Relaxed structures: NiPt

In NiPt, the spins of the Ni atoms were started parallel, alternating in sign from one plane of Ni to the next, or absent. Indices refer to the conventional cell of the ordered crystal (R-3m). On the cubic axes of the simpler crystal in which Ni and Pt aren't told apart, (11-20) is of the type {110}. The atoms, the lattice and the sizes of the moments relaxed in each state.

NiPt (R-3m), spins ferromagnetic, relaxed in PBEsol (VASP):
{"group": "R-3m", "cell": {"a": 2.67, "c": 25.345}, "sites": [["Ni", "6c", 0, 0, 0.1301], ["Pt", "6c", 0, 0, 0.3808]]}

NiPt (started in R-3m), spins alternating (11-20) planes, relaxed in PBEsol (VASP):
{"group": "C2/m", "cell": {"a": 4.63, "b": 2.672, "c": 8.518, "beta": 100.39}, "sites": [["Ni", "4i", 0.1304, 0, 0.3908], ["Pt", "4i", 0.1186, 0.5, 0.8571]]}

NiPt (R-3m), no spin, relaxed in PBEsol (VASP):
{"group": "R-3m", "cell": {"a": 2.674, "c": 25.11}, "sites": [["Ni", "6c", 0, 0, 0.1302], ["Pt", "6c", 0, 0, 0.381]]}
